Relaxed structures: TiZn

Films of TiZn with (110) faces were cut to different thicknesses. Each has the bulk's composition, and bare surfaces. The in-plane lattice was held at the bulk's, and all atoms relaxed.

The (110) surface of TiZn (Pm-3m), 13.1 Å film, relaxed in PBEsol (VASP):
12
Lattice="3.0999 0 0 0 4.3839 0 0 0 23.9566" pbc="T T F"
Zn 1.55 0 6.252
Ti 0 2.192 6.625
Ti 0 0 8.526
Zn 1.55 2.192 8.826
Zn 1.55 0 10.725
Ti 0 2.192 10.977
Ti 0 0 12.98
Zn 1.55 2.192 13.232
Zn 1.55 0 15.131
Ti 0 2.192 15.43
Ti 0 0 17.332
Zn 1.55 2.192 17.705
